Relaxed structures: W2S3Se

One point defect at a time was put into a sheet of W2S3Se: Se-on-S antisite (site 2 of 3); Se-on-S antisite (site 3 of 3). The perfect cell has 36 atoms. Its lattice was held, and the atoms relaxed.

A neutral Se-on-S antisite (site 2 of 3) in a sheet of W2S3Se, 36-atom cell, relaxed in PBEsol (VASP):
36
Lattice="10.9948 0 0 -5.4974 9.5313 0 0 0 16.3041" pbc="T T F"
S 0.454 0 6.496
S 5.947 0 6.549
S 3.205 1.588 6.533
S 8.697 1.585 6.533
S 0.45 3.178 6.494
S 5.946 3.173 6.505
S -2.298 4.761 6.527
S 3.199 4.77 6.527
S 0.448 6.358 6.505
S 5.947 6.353 6.494
S -2.292 7.943 6.533
S 3.2 7.946 6.533
W 2.27 0 8.069
W 7.788 0 8.085
W -0.447 1.59 8.062
W 5.037 1.605 8.085
W 2.268 3.18 8.063
W 7.768 3.177 8.071
W -0.452 4.763 8.063
W 5.045 4.768 8.063
W -3.229 6.351 8.063
W 2.271 6.355 8.071
W -0.461 7.926 8.085
W 5.05 7.942 8.062
S 0.45 0 9.618
S 0.451 3.178 9.616
S 5.949 3.194 9.626
S 0.452 6.337 9.626
S 5.949 6.354 9.616
Se 5.949 0 9.808
Se 3.182 1.597 9.796
Se 8.717 1.599 9.797
Se -2.295 4.767 9.79
Se 3.202 4.764 9.79
Se -2.316 7.934 9.796
Se 3.22 7.932 9.797

A neutral Se-on-S antisite (site 3 of 3) in a sheet of W2S3Se, 36-atom cell, relaxed in PBEsol (VASP):
36
Lattice="10.9948 0 0 -5.4974 9.5313 0 0 0 16.3041" pbc="T T F"
Se 5.947 0 6.33
S 0.448 0 6.519
S 3.185 1.596 6.541
S 8.714 1.599 6.541
S 0.45 3.177 6.52
S 5.949 3.196 6.512
S -2.295 4.767 6.547
S 3.202 4.764 6.547
S 0.451 6.336 6.512
S 5.947 6.355 6.52
S -2.312 7.935 6.541
S 3.216 7.932 6.541
W 2.27 0 8.08
W 7.787 0 8.065
W -0.448 1.59 8.087
W 5.037 1.605 8.065
W 2.268 3.179 8.087
W 7.769 3.178 8.08
W -0.452 4.762 8.087
W 5.046 4.769 8.087
W -3.229 6.352 8.087
W 2.271 6.353 8.08
W -0.46 7.926 8.065
W 5.05 7.942 8.087
S 0.455 0 9.64
S 5.948 0 9.589
S 0.451 3.177 9.643
S 5.947 3.174 9.632
S 0.45 6.357 9.632
S 5.949 6.354 9.643
Se 3.206 1.588 9.804
Se 8.696 1.586 9.804
Se -2.298 4.762 9.811
Se 3.2 4.769 9.811
Se -2.292 7.944 9.804
Se 3.198 7.945 9.804
